Crystal record: W2Ga2BC (Amm2)

This crystal was derived from W2Al2BC (Amm2; itself made from MoAlB by substitution) by replacing Al by Ga.

Method
We optimised the atoms and lattice with plane-wave PBEsol in VASP, keeping the symmetry. For comparison we relaxed it with the machine-learned potential PET-MAD-S 1.6.

Computing times, on virtual CPUs of a shared server
Method | k-points | One run
PBEsol (VASP) | 12×11×11 | 4.1 min on 2 CPUs
PET-MAD-S 1.6 | n/a | under 1 s on 1 CPU
One run is the wall time to compute the 6-atom cell from scratch, at fixed geometry with those k-points, plus any analysis of its bands, orbitals and charges, which differs between methods.

The cell's proportions changed by 43% as it relaxed. A machine-learned potential finds that this structure, once disturbed, distorts and gains at least 101 meV per atom. The density of states is a broadened average over interpolated bands, and can be 20% or more from the value at the Fermi level itself. The formation energy's elemental references include diamond-cubic C.

Structure
The crystal is orthorhombic (Amm2). Its primitive cell in JSON:
{"lattice_angstrom": [[-2.9093, 0.0, 0.0], [0.0, 2.967, 0.0], [0.0, -1.4835, -8.7496]], "species": ["B", "C", "Ga", "Ga", "W", "W"], "fractional": [[0.0, 0.4703, 0.9405], [0.5, 0.528, 0.0561], [0.5, 0.6914, 0.3829], [0.0, 0.3125, 0.6249], [0.0, 0.0728, 0.1456], [0.5, 0.925, 0.85]]}

Properties
Property | Method and value
Formation energy (eV/atom) | PBEsol gives 0.286, PET-MAD-S 1.6 gives 0.339
Volume per atom (Å³) | PBEsol gives 12.59, PET-MAD-S 1.6 gives 12.89
Density of states at E_F (states/eV per atom) | PBEsol gives 0.45

It has no band gap in PBEsol, and the states at the Fermi level are mainly W d.

Stability
At 0 K, PET-MAD-S 1.6 finds it unstable against strain. In PBEsol it is unstable against its elements.